Crystal record: Ge7SiC4 (P3m1)

The starting structure is that of Ge (P6_3/mmc), with 1/12 of the Ge replaced by Si and 1/3 of the Ge replaced by C in one ordered arrangement.

Method
Structure relaxed by r2SCAN in our DFT code. Also run on that structure: the hybrid HSE12 (our DFT code). Relaxed separately: PBEsol (our DFT code) and the machine-learned potential PET-MAD-S 1.6.

Computing times, on virtual CPUs of a shared AMD EPYC server
Method | k-points | One run
r2SCAN (our DFT code) | 11×11×2 | 81 s on 1 CPU
r2SCAN (GPAW) | 11×11×2 | not given
PBEsol (our DFT code) | 11×11×2 | 46 s on 1 CPU
SCAN+rVV10 (VASP) | 11×11×2 | not given
SCAN (VASP) | 11×11×2 | not given
HSE06 (our DFT code) | 10×10×2 | 1.7 min on 6 CPUs
HSE12 (our DFT code) | 10×10×2 | 1.9 min on 6 CPUs
PET-MAD-S 1.6 | n/a | under 1 s on 1 CPU
One run is the wall time to compute the 12-atom cell from scratch, at fixed geometry with those k-points, plus any analysis of its bands, orbitals and charges, which differs between methods.

The formation energy's elemental references include diamond-cubic C. HSE12 tends to make a metal's bands too wide and its moments too large, so a GGA is often nearer to measurement. HSE12 is a refit of the screened hybrid HSE06, with more exact exchange. The density of states is a broadened average over interpolated bands, and can be 20% or more from the value at the Fermi level itself.

Structure
The crystal is trigonal (P3m1). Its primitive cell in fractional coordinates:
a, b, c = 3.437, 3.437, 17.69 Å; α, β, γ = 90°, 90°, 120°
C 0 0 0.0121
C 0 0 0.3621
C 0 0 0.7062
C 0 0 0.7973
Si 0 0 0.4696
Ge 0.6667 0.3333 0.1895
Ge 0 0 0.1246
Ge 0.6667 0.3333 0.3269
Ge 0.6667 0.3333 0.5309
Ge 0.6667 0.3333 0.668
Ge 0.6667 0.3333 0.8366
Ge 0.6667 0.3333 0.9762

Stability
At 0 K, PBEsol finds no imaginary vibration at the zone centre. In r2SCAN it is unstable against its elements.

Properties
Property | r2SCAN | PBEsol | PET-MAD-S 1.6 | HSE12
Formation energy (eV/atom) | 0.580 | 0.571 | 0.579 | n/a
Volume per atom (Å³) | 15.08 | 14.88 | 15.05 | n/a
Bulk modulus (GPa) | n/a | 110 | 109 | n/a
Density of states within 0.4 eV of E_F (states/eV per atom) | 0.16 | 0.25 | n/a | 0.12
Highest phonon at Γ (cm⁻¹) | n/a | 828 | 771 | n/a

It has no band gap in r2SCAN. It has none in HSE06 or HSE12 either.